Relaxed structures: Ge4SSe2Te

In Ge4SSe2Te, every Ge atom was replaced by Sn or Pb. Each began in the structure of Ge4SSe2Te, and the atoms and the lattice relaxed within its symmetry.

Ge4SSe2Te (Pm), relaxed in r2SCAN+rVV10 (VASP):
{"group": "Pm", "cell": {"a": 4.581, "b": 3.844, "c": 11.004, "beta": 90.64}, "sites": [["Ge", "1a", 0.1221, 0, 0.868], ["Ge", "1a", 0.3482, 0, 0.3893], ["Ge", "1b", 0.6108, 0.5, 0.6151], ["Ge", "1b", 0.9279, 0.5, 0.1428], ["S", "1b", 0.0139, 0.5, 0.3575], ["Se", "1a", 0.9788, 0, 0.6413], ["Se", "1b", 0.4884, 0.5, 0.8408], ["Te", "1a", 0.51, 0, 0.1452]]}

Sn4SSe2Te (Pm), relaxed in r2SCAN+rVV10 (VASP):
{"group": "Pm", "cell": {"a": 4.687, "b": 4.151, "c": 11.548, "beta": 90.22}, "sites": [["S", "1b", 0.9899, 0.5, 0.3569], ["Se", "1a", 0.001, 0, 0.6395], ["Se", "1b", 0.5115, 0.5, 0.8444], ["Sn", "1a", 0.1266, 0, 0.8766], ["Sn", "1a", 0.3377, 0, 0.3961], ["Sn", "1b", 0.6149, 0.5, 0.611], ["Sn", "1b", 0.9306, 0.5, 0.1319], ["Te", "1a", 0.4877, 0, 0.1437]]}

Pb4SSe2Te (Pm), relaxed in r2SCAN+rVV10 (VASP):
{"group": "Pm", "cell": {"a": 4.417, "b": 4.373, "c": 12.512, "beta": 90.6}, "sites": [["Pb", "1a", 0.2114, 0, 0.383], ["Pb", "1a", 0.2309, 0, 0.867], ["Pb", "1b", 0.7381, 0.5, 0.6289], ["Pb", "1b", 0.7623, 0.5, 0.1456], ["S", "1b", 0.7838, 0.5, 0.3732], ["Se", "1a", 0.2522, 0, 0.6193], ["Se", "1b", 0.7556, 0.5, 0.8646], ["Te", "1a", 0.2656, 0, 0.1185]]}

Sn4SSe2Te (Pm), held on the lattice of Ge4SSe2Te, relaxed in r2SCAN+rVV10 (VASP):
{"group": "Pm", "cell": {"a": 4.569, "b": 3.848, "c": 11.054, "beta": 90.39}, "sites": [["S", "1b", 0.9735, 0.5, 0.3582], ["Se", "1a", 0.0128, 0, 0.638], ["Se", "1b", 0.5226, 0.5, 0.8492], ["Sn", "1a", 0.1101, 0, 0.8839], ["Sn", "1a", 0.347, 0, 0.3999], ["Sn", "1b", 0.6024, 0.5, 0.6074], ["Sn", "1b", 0.9483, 0.5, 0.1231], ["Te", "1a", 0.4833, 0, 0.1403]]}
